Computed properties of CrSb3S8 (R-3m)

The starting structure is a calculated one from the Alexandria database (agm006023661).

Method
Structure relaxed by r2SCAN+rVV10 in our DFT code. Also run on that structure: the hybrid HSE06 (our DFT code). Relaxed separately: rVV10 (our DFT code).

Computing times, on virtual CPUs of a shared AMD EPYC server
Method | k-points | One run
r2SCAN+rVV10 (our DFT code) | 6×6×6 | 74 s on 2 CPUs
r2SCAN+rVV10 (VASP) | 6×6×6 | not given
rVV10 (our DFT code) | 6×6×6 | 77 s on 1 CPU
MS0 (VASP) | 6×6×6 | not given
r2SCAN (our DFT code) | 6×6×6 | 89 s on 1 CPU
HSE03 (VASP) | 3×3×3 | not given
HSE06 (our DFT code) | 6×6×6 | 72 s on 16 CPUs
PBEsol+DMFT (w2dynamics) | 6×6×6 | not given
One run is the wall time to compute the 12-atom cell from scratch, at fixed geometry with those k-points, plus any analysis of its bands, orbitals and charges, which differs between methods. DMFT's k-points and times are for primitive cells, which can have fewer atoms, and one run covers its bands and all the iterations of its loop.

r2SCAN+rVV10 tends to overstate a metal's moments. The formation energy's elemental references include the S8 molecule. HSE06 tends to make a metal's bands too wide and its moments too large, so a GGA is often nearer to measurement. Bulk CrSb3S8 was computed with parallel spins. At its relaxed geometry under rVV10, the lower of two antiparallel starts ends about 30 meV per magnetic atom higher, and no other order was tried.

Properties
Formation energy (eV/atom): r2SCAN+rVV10 gives −0.460, rVV10 gives −0.383
Spin moment per atom (μB): r2SCAN+rVV10 gives 0.16, HSE06 gives 0.16, rVV10 gives 0.13
Volume per atom (Å³): r2SCAN+rVV10 gives 22.23, rVV10 gives 22.98
Bulk modulus (GPa): rVV10 gives 37

It has no band gap in r2SCAN+rVV10, and the states at the Fermi level are mainly S p and Sb s. It has none in HSE06 either. Dynamical mean-field theory (PBEsol+DMFT in w2dynamics; U = 4.5 eV and J = 0.7 eV on Cr d; a static U of 3 eV on S p and 2 eV on Sb p) describes the paramagnet at 600 K. Such results depend on U and J, and some true Mott insulators stay metals. The paramagnet is a bad metal, in which d electrons of Cr scatter too strongly to form quasiparticles, so it has no mass enhancement. It has unscreened d moments of up to 2.3 μB.

Stability
At 0 K, rVV10 finds no imaginary vibration at the zone centre.

Structure
The crystal is trigonal (R-3m). Its primitive cell in extended XYZ format, in Å:
12
Lattice="3.6198 2.0899 5.8766 -3.6198 2.0899 5.8766 0 -4.1798 5.8766" pbc="T T T"
S 0 0 4.321
S 0 0 13.309
S -1.93 1.114 7.283
S 1.93 -1.114 10.347
S 0 -2.228 7.283
S 0 2.228 10.347
S 1.93 1.114 7.283
S -1.93 -1.114 10.347
Cr 0 0 0
Sb 0 2.09 5.877
Sb -1.81 -1.045 5.877
Sb 1.81 -1.045 5.877